Relaxed structures: NbMoWSSe5

Biaxial strain was applied to NbMoWSSe5 in the (001) plane. Positive strain is tensile. Indices refer to the conventional cell of the ordered crystal (Cm). The atoms and the rest of the lattice relaxed, so that the only stress is the imposed one.

NbMoWSSe5 (Cm), +1.2% biaxial strain in the (001) plane, relaxed in r2SCAN+D3(BJ) (VASP):
{"group": "Cm", "cell": {"a": 17.588, "b": 3.382, "c": 6.594, "beta": 106.99}, "sites": [["Mo", "2a", 0.0532, 0.5, 0.9956], ["Nb", "2a", 0.2251, 0, 0.9955], ["S", "2a", 0.2544, 0.5, 0.7596], ["Se", "2a", 0.0815, 0, 0.7383], ["Se", "2a", 0.1377, 0, 0.2531], ["Se", "2a", 0.3086, 0.5, 0.2666], ["Se", "2a", 0.4138, 0, 0.7398], ["Se", "2a", 0.4718, 0, 0.2554], ["W", "2a", 0.3876, 0.5, 0.999]]}

NbMoWSSe5 (Cm), +1.2% biaxial strain in the (001) plane, relaxed in rev-vdW-DF2 (VASP):
{"group": "Cm", "cell": {"a": 17.573, "b": 3.381, "c": 6.58, "beta": 107.07}, "sites": [["Mo", "2a", 0.4466, 0, 0.0043], ["Nb", "2a", 0.2752, 0.5, 0.0046], ["S", "2a", 0.2463, 0, 0.244], ["Se", "2a", 0.0275, 0.5, 0.7406], ["Se", "2a", 0.0866, 0.5, 0.2642], ["Se", "2a", 0.1911, 0, 0.7298], ["Se", "2a", 0.3617, 0.5, 0.7427], ["Se", "2a", 0.4189, 0.5, 0.2657], ["W", "2a", 0.1124, 0, 0.0011]]}

NbMoWSSe5 (Cm), +2.4% biaxial strain in the (001) plane, relaxed in r2SCAN+D3(BJ) (VASP):
{"group": "Cm", "cell": {"a": 17.797, "b": 3.422, "c": 6.568, "beta": 107.23}, "sites": [["Mo", "2a", 0.4469, 0, 0.0044], ["Nb", "2a", 0.2748, 0.5, 0.0048], ["S", "2a", 0.2453, 0, 0.2395], ["Se", "2a", 0.0285, 0.5, 0.7455], ["Se", "2a", 0.0862, 0.5, 0.2591], ["Se", "2a", 0.1913, 0, 0.734], ["Se", "2a", 0.3625, 0.5, 0.7479], ["Se", "2a", 0.4184, 0.5, 0.2608], ["W", "2a", 0.1125, 0, 0.001]]}

NbMoWSSe5 (Cm), +2.4% biaxial strain in the (001) plane, relaxed in rev-vdW-DF2 (VASP):
{"group": "Cm", "cell": {"a": 17.782, "b": 3.421, "c": 6.545, "beta": 107.33}, "sites": [["Mo", "2a", 0.4466, 0, 0.0043], ["Nb", "2a", 0.275, 0.5, 0.0049], ["S", "2a", 0.246, 0, 0.2434], ["Se", "2a", 0.0278, 0.5, 0.7412], ["Se", "2a", 0.0865, 0.5, 0.2634], ["Se", "2a", 0.1911, 0, 0.73], ["Se", "2a", 0.3618, 0.5, 0.7435], ["Se", "2a", 0.4189, 0.5, 0.265], ["W", "2a", 0.1126, 0, 0.0011]]}

NbMoWSSe5 (Cm), +3.6% biaxial strain in the (001) plane, relaxed in r2SCAN+D3(BJ) (VASP):
{"group": "Cm", "cell": {"a": 18.005, "b": 3.462, "c": 6.539, "beta": 107.5}, "sites": [["Mo", "2a", 0.4469, 0, 0.0043], ["Nb", "2a", 0.2747, 0.5, 0.005], ["S", "2a", 0.245, 0, 0.239], ["Se", "2a", 0.0287, 0.5, 0.7462], ["Se", "2a", 0.0861, 0.5, 0.2584], ["Se", "2a", 0.1913, 0, 0.7344], ["Se", "2a", 0.3625, 0.5, 0.7487], ["Se", "2a", 0.4184, 0.5, 0.2601], ["W", "2a", 0.1127, 0, 0.001]]}

NbMoWSSe5 (Cm), +3.6% biaxial strain in the (001) plane, relaxed in rev-vdW-DF2 (VASP):
{"group": "Cm", "cell": {"a": 17.99, "b": 3.462, "c": 6.508, "beta": 107.57}, "sites": [["Mo", "2a", 0.0534, 0.5, 0.9959], ["Nb", "2a", 0.2251, 0, 0.995], ["S", "2a", 0.2544, 0.5, 0.757], ["Se", "2a", 0.0812, 0, 0.7354], ["Se", "2a", 0.1381, 0, 0.2558], ["Se", "2a", 0.3089, 0.5, 0.2697], ["Se", "2a", 0.4136, 0, 0.7372], ["Se", "2a", 0.4719, 0, 0.2581], ["W", "2a", 0.3873, 0.5, 0.9989]]}

NbMoWSSe5 (Cm), +3.6% biaxial strain in the (001) plane, other dimensions held, relaxed in r2SCAN+D3(BJ) (VASP):
{"group": "Cm", "cell": {"a": 18.005, "b": 3.462, "c": 6.642, "beta": 107.31}, "sites": [["Mo", "2a", 0.4469, 0, 0.0046], ["Nb", "2a", 0.2747, 0.5, 0.0047], ["S", "2a", 0.2447, 0, 0.2347], ["Se", "2a", 0.029, 0.5, 0.75], ["Se", "2a", 0.086, 0.5, 0.2549], ["Se", "2a", 0.1914, 0, 0.7379], ["Se", "2a", 0.3629, 0.5, 0.7526], ["Se", "2a", 0.4181, 0.5, 0.2566], ["W", "2a", 0.1126, 0, 0.001]]}

NbMoWSSe5 (Cm), +3.6% biaxial strain in the (001) plane, other dimensions held, relaxed in rev-vdW-DF2 (VASP):
{"group": "Cm", "cell": {"a": 17.99, "b": 3.462, "c": 6.635, "beta": 107.37}, "sites": [["Mo", "2a", 0.0532, 0.5, 0.9953], ["Nb", "2a", 0.2252, 0, 0.9951], ["S", "2a", 0.2547, 0.5, 0.7624], ["Se", "2a", 0.0815, 0, 0.74], ["Se", "2a", 0.1376, 0, 0.2509], ["Se", "2a", 0.3088, 0.5, 0.2653], ["Se", "2a", 0.4137, 0, 0.7416], ["Se", "2a", 0.4716, 0, 0.2535], ["W", "2a", 0.3873, 0.5, 0.9989]]}
